Trigonal Li2ScAlO4 from first principles

Li2ScAlO4 was derived from Cu2GaAlO4 (P-3m1; itself made from CuGaO2 by substitution) by replacing Ga by Sc, then replacing Cu by Li.

How was it computed?
PBE: plane-wave DFT (our DFT code), gave the structure
HSE06: hybrid DFT (VASP), at the PBE geometry
SevenNet-0: machine-learned potential, relaxed for itself
r2SCAN: meta-GGA DFT (our DFT code), relaxed for itself

Computing times, on virtual CPUs of a shared Intel Xeon (Granite Rapids) server
Method | k-points | One run
PBE (our DFT code) | 9×9×2 | 13 s on 1 CPU
r2SCAN (our DFT code) | 9×9×2 | 11 s on 1 CPU
HSE06 (VASP) | 5×5×1 | not given
SevenNet-0 | n/a | under 1 s on 1 CPU
One run is the wall time to compute the 8-atom cell from scratch, at fixed geometry with those k-points, plus any analysis of its bands, orbitals and charges, which differs between methods.

A machine-learned potential finds that this structure, once disturbed, distorts and gains at least 146 meV per atom.

Where are the atoms?
The crystal is trigonal (P-3m1). Its primitive cell in extended XYZ format, in Å:
8
Lattice="3.0619 0 0 -1.5309 2.6516 0 0 0 11.2051" pbc="T T T"
O 0 1.768 4.484
O 1.531 0.884 10.253
O 0 1.768 0.952
O 1.531 0.884 6.721
Al 0 0 0
Li 1.531 0.884 8.479
Li 0 1.768 2.726
Sc 0 0 5.603

Sc has 6 O at 2.09 Å; Al has 6 O at 2.01 Å.

What does the calculation predict?
Property | PBE | HSE06 | SevenNet-0 | r2SCAN
Band gap (eV) | 3.50 | 5.00 | n/a | 4.14
Formation energy (eV/atom) | −2.617 | n/a | −2.647 | −2.839
Volume per atom (Å³) | 11.37 | n/a | 11.42 | 11.11
Harmonic-mean electron mass (m_e) | 0.468 | n/a | n/a | 0.508
Harmonic-mean hole mass (m_e) | 1.12 | n/a | n/a | 1.11
Highest TO phonon at Γ (cm⁻¹) | 926 | n/a | 895 | 954

In PBE the gap is direct; the valence edge is mainly O p.

What is known of its stability?
At 0 K, PBE finds it unstable, with imaginary vibration at the zone centre (down to 169i cm⁻¹).